Relaxed structures: AgO

One point defect at a time was put into AgO: Ag vacancy; H interstitial; C interstitial. The perfect cell has 32 atoms. Its lattice was held, and the atoms relaxed.

AgO (P42/mmc), relaxed in PBE:
{"group": "P4_2/mmc", "cell": {"a": 3.295, "c": 5.557}, "sites": [["Ag", "2c", 0, 0.5, 0], ["O", "2e", 0, 0, 0.25]]}

A neutral Ag vacancy in AgO (P42/mmc), 32-atom cell, relaxed in PBE:
{"group": "Fmmm", "cell": {"a": 11.114, "b": 13.181, "c": 13.181}, "sites": [["Ag", "4a", 0, 0, 0], ["Ag", "8c", 0, 0.25, 0.25], ["Ag", "8h", 0, 0.2491, 0.5], ["Ag", "8i", 0, 0, 0.2508], ["Ag", "32p", 0.2499, 0.1248, 0.1296], ["O", "16n", 0.1239, 0, 0.1258], ["O", "16n", 0.1346, 0, 0.3579], ["O", "32p", 0.1255, 0.2496, 0.3754]]}

A neutral H interstitial in AgO (P42/mmc), 32-atom cell, relaxed in PBE:
33
Lattice="4.629 -4.6604 5.5835 4.629 4.6601 5.5833 -4.6915 4.6601 5.5303" pbc="T T T"
O -0.023 0.015 1.43
Ag 1.062 1.169 2.934
O 2.307 -2.32 4.182
O 2.329 2.307 4.293
Ag 3.463 -3.462 5.609
Ag 3.451 1.178 5.614
Ag -3.497 3.548 5.559
Ag 1.151 3.477 5.615
O -2.375 2.383 6.924
O -0.05 4.671 6.904
O -0.054 0.015 6.987
O 4.573 0.048 6.952
O 2.314 2.307 7.007
Ag 3.47 -1.224 8.312
Ag 5.838 1.143 8.325
Ag -1.256 3.549 8.31
Ag 1.064 5.87 8.323
Ag 1.121 1.165 8.356
Ag 3.448 3.492 8.369
O 4.883 -0.276 9.559
O 2.226 2.38 9.718
O -0.151 4.757 9.687
O 2.265 6.99 9.738
O 0.01 0.079 9.801
O 4.526 4.595 9.826
Ag 3.543 1.056 10.8
Ag 1.046 3.552 11.058
Ag 5.71 3.465 11.168
Ag 3.399 5.825 11.165
H 2.616 1.975 12.232
O 6.867 2.336 12.534
O 2.006 2.582 12.735
Ag 3.412 3.581 14.061

A neutral C interstitial in AgO (P42/mmc), 32-atom cell, relaxed in PBE:
33
Lattice="4.629 -4.6604 5.5835 4.629 4.6601 5.5833 -4.6915 4.6601 5.5303" pbc="T T T"
Ag 1.235 1.08 2.731
O 2.478 2.251 4.029
O -2.234 2.454 4.139
Ag 3.47 -1.164 4.236
Ag -1.124 1.203 5.408
Ag 1.097 3.424 5.42
Ag -3.489 3.567 5.4
Ag 3.566 1.357 5.64
O 2.25 2.39 6.914
O 4.661 4.6 6.931
O 2.369 -2.248 6.953
O 4.539 -0.078 6.966
O -2.001 2.681 7.169
O -0.391 4.29 7.178
C -1.202 3.489 7.632
Ag 3.445 -1.162 8.338
Ag 5.747 1.139 8.278
Ag 1.035 1.249 8.283
Ag 3.448 3.494 8.258
Ag 1.144 5.858 8.252
O 2.194 2.497 9.582
O 4.685 4.49 9.599
O 4.482 -0.12 9.734
O 0.23 4.95 9.944
O 6.645 2.043 9.981
Ag 3.362 1.128 10.996
Ag 7.99 0.974 11.223
Ag 5.571 3.393 11.209
Ag 1.293 3.597 11.184
O 2.32 2.29 12.475
O 4.53 4.701 12.484
Ag 3.419 3.496 13.815
O 4.409 4.742 15.151
